Relaxed structures: In5Ga3P6As2

One point defect at a time was put into In5Ga3P6As2: P vacancy (site 1 of 6); P vacancy (site 5 of 6); Ga-on-In antisite (site 2 of 5). The perfect cell has 32 atoms. Its lattice was held, and the atoms relaxed.

In5Ga3P6As2 (Pm), relaxed in r2SCAN:
{"group": "Pm", "cell": {"a": 7.091, "b": 4.089, "c": 13.615, "beta": 99.96}, "sites": [["As", "1b", 0.0634, 0.5, 0.69], ["As", "1b", 0.5582, 0.5, 0.1772], ["Ga", "1a", 0.5, 0, 0.4994], ["Ga", "1a", 0.9992, 0, 0.0006], ["Ga", "1b", 0.4996, 0.5, 0.9973], ["In", "1a", 0.2625, 0, 0.7572], ["In", "1a", 0.7531, 0, 0.2488], ["In", "1b", 0.2463, 0.5, 0.2498], ["In", "1b", 0.7424, 0.5, 0.7534], ["In", "1b", 0.9996, 0.5, 0.4972], ["P", "1a", 0.06, 0, 0.179], ["P", "1a", 0.3169, 0, 0.9472], ["P", "1a", 0.5602, 0, 0.6782], ["P", "1a", 0.7972, 0, 0.438], ["P", "1b", 0.3281, 0.5, 0.4413], ["P", "1b", 0.8136, 0.5, 0.9454]]}

In5Ga3P6As2 (Pm), relaxed in PBEsol:
{"group": "Pm", "cell": {"a": 7.063, "b": 4.074, "c": 13.56, "beta": 99.98}, "sites": [["As", "1b", 0.0633, 0.5, 0.69], ["As", "1b", 0.5582, 0.5, 0.1772], ["Ga", "1a", 0.4996, 0, 0.4993], ["Ga", "1a", 0.999, 0, 0.0002], ["Ga", "1b", 0.4994, 0.5, 0.9968], ["In", "1a", 0.263, 0, 0.7574], ["In", "1a", 0.7536, 0, 0.249], ["In", "1b", 0.246, 0.5, 0.25], ["In", "1b", 0.7421, 0.5, 0.7536], ["In", "1b", 0.9997, 0.5, 0.497], ["P", "1a", 0.0601, 0, 0.1789], ["P", "1a", 0.3167, 0, 0.9473], ["P", "1a", 0.5603, 0, 0.6783], ["P", "1a", 0.7974, 0, 0.4381], ["P", "1b", 0.328, 0.5, 0.4413], ["P", "1b", 0.8136, 0.5, 0.9454]]}

In5Ga3P6As2 (Pm), relaxed in r2SCAN+D3(BJ):
{"group": "Pm", "cell": {"a": 7.057, "b": 4.068, "c": 13.556, "beta": 99.95}, "sites": [["As", "1b", 0.0633, 0.5, 0.69], ["As", "1b", 0.5581, 0.5, 0.177], ["Ga", "1a", 0.4998, 0, 0.4994], ["Ga", "1a", 0.9992, 0, 0.0005], ["Ga", "1b", 0.4995, 0.5, 0.9972], ["In", "1a", 0.2628, 0, 0.7574], ["In", "1a", 0.7533, 0, 0.2489], ["In", "1b", 0.2463, 0.5, 0.2499], ["In", "1b", 0.7422, 0.5, 0.7536], ["In", "1b", 0.9998, 0.5, 0.4972], ["P", "1a", 0.06, 0, 0.1788], ["P", "1a", 0.3168, 0, 0.9473], ["P", "1a", 0.5601, 0, 0.678], ["P", "1a", 0.797, 0, 0.4381], ["P", "1b", 0.3283, 0.5, 0.4413], ["P", "1b", 0.8136, 0.5, 0.9455]]}

A neutral P vacancy (site 1 of 6) in In5Ga3P6As2 (Pm), 32-atom cell, relaxed in r2SCAN:
31
Lattice="0 -8.177 0 7.0907 -4.0885 0.0075 -2.3683 4.0885 13.4075" pbc="T T T"
P 4.697 -8.177 0.655
P 1.155 -6.127 0.737
P 4.71 -4.089 0.739
P 1.155 -2.05 0.737
In 4.791 -8.177 3.274
In 1.236 -6.111 3.323
In 4.738 -4.089 3.299
In 1.236 -2.066 3.323
P 2.428 -8.177 4.245
P 2.405 -4.089 4.306
As 5.958 -10.25 4.357
As 5.958 -6.104 4.357
Ga 2.861 -8.177 6.531
Ga 2.333 -4.089 6.69
In -1.067 -1.879 7.026
In -1.067 1.879 7.026
P 3.443 -6.125 7.524
P 3.443 -2.052 7.524
P 0.127 -4.089 7.587
In -0.325 0 9.495
In 3.445 -6.176 10.122
In 0.04 -4.089 10.141
In 3.445 -2.001 10.122
As 1.011 -6.322 10.947
P 4.622 -4.089 10.945
As 1.011 -1.855 10.947
P 4.726 -8.177 11.006
Ga 4.71 -4.089 13.346
Ga 1.123 -1.999 13.4
Ga 4.705 0 13.388
Ga 1.123 1.999 13.4

A neutral P vacancy (site 1 of 6) in In5Ga3P6As2 (Pm), 32-atom cell, relaxed in PBEsol:
31
Lattice="0 -8.1474 0 7.0629 -4.0737 0.0064 -2.361 4.0737 13.353" pbc="T T T"
P 4.682 -8.147 0.648
P 1.15 -6.106 0.733
P 4.696 -4.074 0.733
P 1.15 -2.042 0.733
In 4.769 -8.147 3.259
In 1.231 -6.087 3.306
In 4.72 -4.074 3.28
In 1.231 -2.06 3.306
P 2.413 -8.147 4.222
As 5.934 -10.214 4.345
As 5.934 -6.081 4.345
P 2.396 -4.074 4.284
Ga 2.847 -8.147 6.507
Ga 2.324 -4.074 6.663
In -1.065 -1.863 7.001
In -1.065 1.863 7.001
P 3.432 -6.095 7.499
P 3.432 -2.052 7.499
P 0.12 -4.074 7.557
In -0.341 0 9.431
In 3.428 -6.156 10.085
In 0.055 -4.074 10.101
In 3.428 -1.992 10.085
As 0.996 -6.32 10.899
P 4.602 -4.074 10.9
As 0.996 -1.827 10.899
P 4.717 -8.147 10.955
Ga 4.694 -4.074 13.297
Ga 4.687 0 13.333
Ga 1.119 -1.993 13.353
Ga 1.119 1.993 13.353

A neutral P vacancy (site 1 of 6) in In5Ga3P6As2 (Pm), 32-atom cell, relaxed in r2SCAN+D3(BJ):
31
Lattice="0 -8.1368 0 7.0571 -4.0684 0.0074 -2.3572 4.0684 13.3496" pbc="T T T"
P 4.676 -8.137 0.65
P 1.148 -6.097 0.733
P 4.689 -4.068 0.734
P 1.148 -2.04 0.733
In 4.768 -8.137 3.259
In 1.229 -6.081 3.306
In 4.713 -4.068 3.282
In 1.229 -2.056 3.306
P 2.413 -8.137 4.228
As 5.928 -10.201 4.344
As 5.928 -6.072 4.344
P 2.391 -4.068 4.288
Ga 2.841 -8.137 6.507
Ga 2.322 -4.068 6.663
In -1.059 -1.861 7
In -1.059 1.861 7
P 3.426 -6.093 7.494
P 3.426 -2.044 7.494
P 0.122 -4.068 7.553
In -0.32 0 9.434
In 3.429 -6.145 10.08
In 0.044 -4.068 10.096
In 3.429 -1.992 10.08
As 1.004 -6.298 10.899
P 4.608 -4.068 10.896
As 1.004 -1.839 10.899
P 4.707 -8.137 10.959
Ga 4.691 -4.068 13.287
Ga 1.118 -1.989 13.344
Ga 4.683 0 13.331
Ga 1.118 1.989 13.344

A neutral P vacancy (site 5 of 6) in In5Ga3P6As2 (Pm), 32-atom cell, spin-polarized, relaxed in r2SCAN:
31
Lattice="0 -8.177 0 7.0907 -4.0885 0.0075 -2.3683 4.0885 13.4075" pbc="T T T"
Ga 3.531 -6.125 0.032
Ga 7.081 -4.089 0.009
Ga 3.531 -2.052 0.032
Ga 7.061 -8.177 0.072
P 4.665 -8.177 0.735
P 1.182 -6.131 0.723
P 4.711 -4.089 0.738
P 1.182 -2.046 0.723
In 4.107 -8.177 3.291
In 1.431 -6.257 3.324
In 4.772 -4.089 3.328
In 1.431 -1.92 3.324
As 5.945 -10.075 4.025
As 5.945 -6.279 4.025
P 2.416 -4.089 4.297
In -1.148 -6.082 6.594
In -1.148 -2.095 6.594
Ga 2.333 -4.089 6.663
Ga 2.358 0 7.189
P 3.486 -6.118 7.481
P 0.12 -4.089 7.537
P 3.486 -2.059 7.481
P 0.048 0 7.499
In 3.581 -6.134 10.081
In -0.017 -4.089 10.076
In 3.581 -2.043 10.081
In -0.072 0 10.077
P 4.733 -8.177 11.013
As 1.184 -6.149 11.012
P 4.695 -4.089 11.044
As 1.184 -2.028 11.012

A neutral P vacancy (site 5 of 6) in In5Ga3P6As2 (Pm), 32-atom cell, spin-polarized, relaxed in PBEsol:
31
Lattice="0 -8.1474 0 7.0629 -4.0737 0.0064 -2.361 4.0737 13.353" pbc="T T T"
Ga 3.523 -6.101 0.04
Ga 7.051 -4.074 0.01
Ga 3.523 -2.046 0.04
Ga 7.033 -8.147 0.08
P 4.647 -8.147 0.741
P 1.18 -6.112 0.716
P 4.696 -4.074 0.742
P 1.18 -2.035 0.716
In 4.056 -8.147 3.281
In 1.411 -6.217 3.299
In 4.77 -4.074 3.319
In 1.411 -1.931 3.299
As 5.915 -10.016 4.003
As 5.915 -6.278 4.003
P 2.418 -4.074 4.276
In -1.144 -6.06 6.571
Ga 2.33 -4.074 6.644
In -1.144 -2.088 6.571
Ga 2.351 0 7.149
P 3.478 -6.088 7.446
P 3.478 -2.059 7.446
P 0.119 -4.074 7.509
P 0.039 0 7.464
In 3.569 -6.112 10.031
In -0.018 -4.074 10.036
In 3.569 -2.036 10.031
In -0.076 0 10.029
P 4.713 -8.147 10.966
As 1.181 -6.129 10.968
P 4.674 -4.074 11.004
As 1.181 -2.019 10.968

A neutral P vacancy (site 5 of 6) in In5Ga3P6As2 (Pm), 32-atom cell, spin-polarized, relaxed in r2SCAN+D3(BJ):
31
Lattice="0 -8.1368 0 7.0571 -4.0684 0.0074 -2.3572 4.0684 13.3496" pbc="T T T"
Ga 3.514 -6.094 0.034
Ga 7.046 -4.068 0.012
Ga 3.514 -2.043 0.034
Ga 7.025 -8.137 0.083
P 4.639 -8.137 0.739
P 1.176 -6.103 0.724
P 4.688 -4.068 0.735
P 1.176 -2.034 0.724
In 4.063 -8.137 3.285
In 1.431 -6.232 3.314
In 4.756 -4.068 3.314
In 1.431 -1.904 3.314
As 5.919 -10.017 4.001
As 5.919 -6.257 4.001
P 2.408 -4.068 4.278
In -1.142 -6.051 6.56
Ga 2.325 -4.068 6.635
In -1.142 -2.086 6.56
Ga 2.348 0 7.143
P 3.471 -6.087 7.443
P 3.471 -2.05 7.443
P 0.122 -4.068 7.505
P 0.047 0 7.46
In 3.565 -6.103 10.033
In -0.019 -4.068 10.033
In 3.565 -2.034 10.033
In -0.074 0 10.03
P 4.709 -8.137 10.968
As 1.179 -6.119 10.966
P 4.672 -4.068 11.005
As 1.179 -2.018 10.966

A neutral Ga-on-In antisite (site 2 of 5) in In5Ga3P6As2 (Pm), 32-atom cell, relaxed in r2SCAN:
32
Lattice="0 -8.177 0 7.0907 -4.0885 0.0075 -2.3683 4.0885 13.4075" pbc="T T T"
Ga 3.54 -6.133 0.039
Ga 3.541 -2.044 0.039
P 4.722 -8.185 0.73
P 1.183 -6.133 0.749
P 4.722 -4.081 0.73
P 1.192 -2.044 0.732
In 4.671 -8.2 3.29
In 1.219 -6.133 3.336
In 4.671 -4.065 3.29
In 1.245 -2.044 3.307
As 5.91 -6.133 4.157
As 5.91 -10.221 4.312
P 2.359 -8.177 4.314
P 2.359 -4.089 4.314
Ga 2.362 -8.168 6.708
Ga 2.362 -4.097 6.708
In -1.187 -2.044 6.736
Ga -1.179 2.044 6.749
P 3.443 -6.133 7.497
P 0.049 -4.176 7.487
P 3.545 -2.044 7.456
P 0.049 0.087 7.487
In -0.038 -4.101 10.042
In 3.581 -2.044 10.039
In -0.038 0.013 10.042
In 3.567 -6.133 10.066
P 4.721 -8.178 11.016
As 1.181 -6.133 11.033
P 4.721 -4.088 11.016
As 1.181 -2.044 11.004
Ga -2.363 -4.088 13.4
Ga -2.363 -0.001 13.4

A neutral Ga-on-In antisite (site 2 of 5) in In5Ga3P6As2 (Pm), 32-atom cell, relaxed in PBEsol:
32
Lattice="0 -8.1474 0 7.0629 -4.0737 0.0064 -2.361 4.0737 13.353" pbc="T T T"
Ga 3.526 -6.111 0.045
Ga 3.527 -2.037 0.044
P 4.704 -8.155 0.724
P 1.178 -6.111 0.745
P 4.704 -4.066 0.724
P 1.186 -2.037 0.729
In 4.65 -8.172 3.272
In 1.216 -6.111 3.319
In 4.65 -4.049 3.272
In 1.241 -2.037 3.291
As 5.885 -6.111 4.139
As 5.887 -10.184 4.293
P 2.348 -8.148 4.294
P 2.348 -4.074 4.294
Ga 2.353 -8.14 6.683
Ga 2.353 -4.081 6.683
In -1.184 -2.037 6.712
Ga -1.177 2.037 6.726
P 3.529 -2.037 7.424
P 3.429 -6.111 7.466
P 0.047 -4.159 7.456
P 0.047 0.086 7.456
In 3.555 -6.111 10.022
In -0.041 -4.087 9.998
In 3.566 -2.037 9.995
In -0.041 0.013 9.998
P 4.7 -8.149 10.97
As 1.176 -6.111 10.986
P 4.7 -4.072 10.97
As 1.175 -2.037 10.959
Ga -2.356 -4.073 13.35
Ga -2.356 -0.001 13.35

A neutral Ga-on-In antisite (site 2 of 5) in In5Ga3P6As2 (Pm), 32-atom cell, relaxed in r2SCAN+D3(BJ):
32
Lattice="0 -8.1368 0 7.0571 -4.0684 0.0074 -2.3572 4.0684 13.3496" pbc="T T T"
Ga 3.524 -6.103 0.041
Ga 3.524 -2.034 0.041
P 4.7 -8.145 0.725
P 1.177 -6.103 0.745
P 4.7 -4.061 0.725
P 1.186 -2.034 0.728
In 4.648 -8.161 3.273
In 1.214 -6.103 3.319
In 4.648 -4.044 3.273
In 1.24 -2.034 3.29
As 5.881 -6.103 4.14
As 5.883 -10.171 4.295
P 2.348 -8.137 4.297
P 2.348 -4.068 4.297
Ga 2.351 -8.129 6.681
Ga 2.351 -4.076 6.681
In -1.182 -2.034 6.708
Ga -1.174 2.034 6.721
P 3.528 -2.034 7.422
P 3.425 -6.103 7.464
P 0.049 -4.156 7.454
P 0.049 0.087 7.454
In 3.551 -6.103 10.021
In -0.038 -4.081 9.997
In 3.564 -2.034 9.993
In -0.038 0.013 9.997
P 4.698 -8.138 10.97
As 1.176 -6.103 10.987
P 4.698 -4.067 10.97
As 1.176 -2.034 10.959
Ga -2.352 -4.068 13.344
Ga -2.352 -0.001 13.344
